Relaxed structures: NbV2CrN4

In NbV2CrN4, every Nb atom was replaced by Mo or W. Each began in the structure of NbV2CrN4, and the atoms and the lattice relaxed within its symmetry.

NbV2CrN4 (Cmmm), spin-polarized, unstable to distortion according to a learned potential, relaxed in r2SCAN (VASP):
{"group": "Cmmm", "cell": {"a": 5.941, "b": 8.571, "c": 3.003}, "sites": [["Cr", "2d", 0, 0, 0.5], ["N", "4g", 0.2399, 0, 0], ["N", "4j", 0, 0.2441, 0.5], ["Nb", "2c", 0, 0.5, 0.5], ["V", "4e", 0.25, 0.25, 0]]}

WV2CrN4 (Cmmm), spin-polarized, unstable to distortion according to a learned potential, relaxed in PBEsol (GPAW):
{"group": "Cmmm", "cell": {"a": 5.889, "b": 8.299, "c": 2.924}, "sites": [["Cr", "2d", 0, 0, 0.5], ["N", "4g", 0.2382, 0, 0], ["N", "4j", 0, 0.2451, 0.5], ["V", "4e", 0.25, 0.25, 0], ["W", "2c", 0, 0.5, 0.5]]}

WV2CrN4 (Cmmm), spin-polarized, unstable to distortion according to a learned potential, relaxed in N12 (VASP):
{"group": "Cmmm", "cell": {"a": 5.848, "b": 8.246, "c": 2.91}, "sites": [["Cr", "2d", 0, 0, 0.5], ["N", "4g", 0.2381, 0, 0], ["N", "4j", 0, 0.245, 0.5], ["V", "4e", 0.25, 0.25, 0], ["W", "2c", 0, 0.5, 0.5]]}

WV2CrN4 (Cmmm), spin-polarized, unstable to distortion according to a learned potential, relaxed in optPBE-vdW (VASP):
{"group": "Cmmm", "cell": {"a": 5.991, "b": 8.442, "c": 2.959}, "sites": [["Cr", "2d", 0, 0, 0.5], ["N", "4g", 0.2387, 0, 0], ["N", "4j", 0, 0.2456, 0.5], ["V", "4e", 0.25, 0.25, 0], ["W", "2c", 0, 0.5, 0.5]]}
